Relaxed structures: IrNi

In IrNi, a fraction x of the Ni atoms was replaced by Cu. Every composition used one cell of 8 atoms with 4 of these sites, and the atoms and the lattice relaxed.

IrNi (Pmmn), relaxed in r2SCAN (VASP):
{"group": "Pmmn", "origin": 2, "cell": {"a": 2.662, "b": 4.289, "c": 4.412}, "sites": [["Ir", "2b", 0.25, 0.75, 0.4113], ["Ni", "2a", 0.25, 0.25, 0.0822]]}

IrNi (Pmmn), relaxed in PBEsol (VASP):
{"group": "Pmmn", "origin": 2, "cell": {"a": 2.648, "b": 4.26, "c": 4.404}, "sites": [["Ir", "2b", 0.25, 0.75, 0.4114], ["Ni", "2a", 0.25, 0.25, 0.0815]]}

Ir4CuNi3 (Fmm2), relaxed in PBEsol (VASP):
{"group": "Fmm2", "cell": {"a": 5.306, "b": 8.549, "c": 8.856}, "sites": [["Cu", "4a", 0, 0, 0.0388], ["Ir", "8c", 0, 0.2477, 0.7077], ["Ir", "8d", 0.2489, 0, 0.293], ["Ni", "4a", 0, 0, 0.5399], ["Ni", "8b", 0.25, 0.25, 0.46]]}

Ir2CuNi (Pmm2), relaxed in r2SCAN (VASP):
{"group": "Pmm2", "cell": {"a": 2.669, "b": 4.321, "c": 4.467}, "sites": [["Cu", "1c", 0.5, 0, 0.9242], ["Ir", "1a", 0, 0, 0.4167], ["Ir", "1d", 0.5, 0.5, 0.5802], ["Ni", "1b", 0, 0.5, 0.0789]]}

Ir2CuNi (Pmm2), relaxed in PBEsol (VASP):
{"group": "Pmm2", "cell": {"a": 2.655, "b": 4.295, "c": 4.452}, "sites": [["Cu", "1a", 0, 0, 0.9239], ["Ir", "1b", 0, 0.5, 0.5808], ["Ir", "1c", 0.5, 0, 0.4165], ["Ni", "1d", 0.5, 0.5, 0.0788]]}

Ir4Cu3Ni (Fmm2), relaxed in PBEsol (VASP):
{"group": "Fmm2", "cell": {"a": 5.326, "b": 8.625, "c": 8.946}, "sites": [["Cu", "4a", 0, 0, 0.964], ["Cu", "8b", 0.25, 0.25, 0.0366], ["Ir", "8c", 0, 0.248, 0.2891], ["Ir", "8d", 0.2487, 0, 0.7116], ["Ni", "4a", 0, 0, 0.4614]]}

IrCu (Pmmn), relaxed in r2SCAN (VASP):
{"group": "Pmmn", "origin": 2, "cell": {"a": 2.682, "b": 4.358, "c": 4.515}, "sites": [["Cu", "2a", 0.25, 0.25, 0.07], ["Ir", "2b", 0.25, 0.75, 0.4274]]}

IrCu (Pmmn), relaxed in PBEsol (VASP):
{"group": "Pmmn", "origin": 2, "cell": {"a": 2.669, "b": 4.334, "c": 4.492}, "sites": [["Cu", "2a", 0.25, 0.25, 0.071], ["Ir", "2b", 0.25, 0.75, 0.4265]]}
